Sb3GaAlAs5 (Cm)

Sb3GaAlAs5 was built from In3GaAlAs5 (Cm; itself made from InAs by substitution) by replacing In by Sb.

PBEsol: plane-wave DFT (our DFT code), gave the structure

Computing times, on virtual CPUs of a shared AMD EPYC server
Method | k-points | One run
PBEsol (our DFT code) | 6×5×6 | 96 s on 1 CPU
HSE06 (VASP) | 4×3×4 | not given
One run is the wall time to compute the 10-atom cell from scratch, at fixed geometry with those k-points, plus any analysis of its bands, orbitals and charges, which differs between methods.

The cell's proportions changed by 92% as it relaxed.

data_Sb3GaAlAs5
_symmetry_space_group_name_H-M 'Cm'
_symmetry_Int_Tables_number 8
_cell_length_a 27.897
_cell_length_b 3.974
_cell_length_c 4.091
_cell_angle_alpha 90
_cell_angle_beta 97.32
_cell_angle_gamma 90
loop_
_atom_site_label
_atom_site_fract_x
_atom_site_fract_y
_atom_site_fract_z
Al1 0.3027 0 0.1345
Ga1 0.496 0 0.2996
As1 0.0004 0 0.9019
As2 0.3982 0 0.3063
As3 0.801 0 0.7358
As4 0.2087 0 0.1202
As5 0.5963 0 0.4996
Sb1 0.8986 0 0.7492
Sb2 0.6997 0 0.5533
Sb3 0.0983 0 0.9496

Al has 6 As at 2.57 to 3.17 Å; Ga has 6 As at 2.58 to 3.16 Å; Sb has 6 As at 2.69 to 3.07 Å.

Formation energy (eV/atom): PBEsol gives −0.019
Volume per atom (Å³): PBEsol gives 22.50

It has no band gap in PBEsol. r2SCAN in our DFT code has no result, as it relaxes the crystal to another structure. r2SCAN-L in the program VASP has no result, as it relaxes the crystal to another structure.

At 0 K, PBEsol finds it unstable against strain.